Relaxed structures: SiGe

Hydrostatic pressure was applied to SiGe. The atoms and the lattice relaxed at each pressure.

SiGe (Cm), relaxed in PBE (GPAW):
{"group": "Cm", "cell": {"a": 14.288, "b": 3.981, "c": 6.52, "beta": 97.28}, "sites": [["Ge", "2a", 0.0572, 0, 0.8696], ["Ge", "2a", 0.2719, 0, 0.4164], ["Ge", "2a", 0.2859, 0.5, 0.9413], ["Ge", "2a", 0.4461, 0.5, 0.1324], ["Si", "2a", 0.0599, 0.5, 0.6485], ["Si", "2a", 0.2139, 0, 0.056], ["Si", "2a", 0.2237, 0.5, 0.5838], ["Si", "2a", 0.4413, 0, 0.352]]}

SiGe (Cm), at 1 GPa, relaxed in PBE (GPAW):
{"group": "Cm", "cell": {"a": 14.206, "b": 3.962, "c": 6.493, "beta": 97.23}, "sites": [["Ge", "2a", 0.0569, 0, 0.8692], ["Ge", "2a", 0.2719, 0, 0.4163], ["Ge", "2a", 0.2862, 0.5, 0.9412], ["Ge", "2a", 0.4464, 0.5, 0.133], ["Si", "2a", 0.0596, 0.5, 0.6485], ["Si", "2a", 0.2137, 0, 0.0558], ["Si", "2a", 0.2237, 0.5, 0.5837], ["Si", "2a", 0.4414, 0, 0.3521]]}

SiGe (Cm), at 2 GPa, relaxed in PBE (GPAW):
{"group": "Cm", "cell": {"a": 14.129, "b": 3.945, "c": 6.468, "beta": 97.18}, "sites": [["Ge", "2a", 0.0566, 0, 0.8689], ["Ge", "2a", 0.2718, 0, 0.4163], ["Ge", "2a", 0.2866, 0.5, 0.9411], ["Ge", "2a", 0.4468, 0.5, 0.1336], ["Si", "2a", 0.0594, 0.5, 0.6485], ["Si", "2a", 0.2136, 0, 0.0557], ["Si", "2a", 0.2237, 0.5, 0.5837], ["Si", "2a", 0.4414, 0, 0.3523]]}

SiGe (Cm), at 3 GPa, relaxed in PBE (GPAW):
{"group": "Cm", "cell": {"a": 14.056, "b": 3.929, "c": 6.445, "beta": 97.14}, "sites": [["Ge", "2a", 0.0563, 0, 0.8685], ["Ge", "2a", 0.2717, 0, 0.4162], ["Ge", "2a", 0.2869, 0.5, 0.9409], ["Ge", "2a", 0.4471, 0.5, 0.1342], ["Si", "2a", 0.0592, 0.5, 0.6485], ["Si", "2a", 0.2134, 0, 0.0556], ["Si", "2a", 0.2236, 0.5, 0.5836], ["Si", "2a", 0.4415, 0, 0.3525]]}
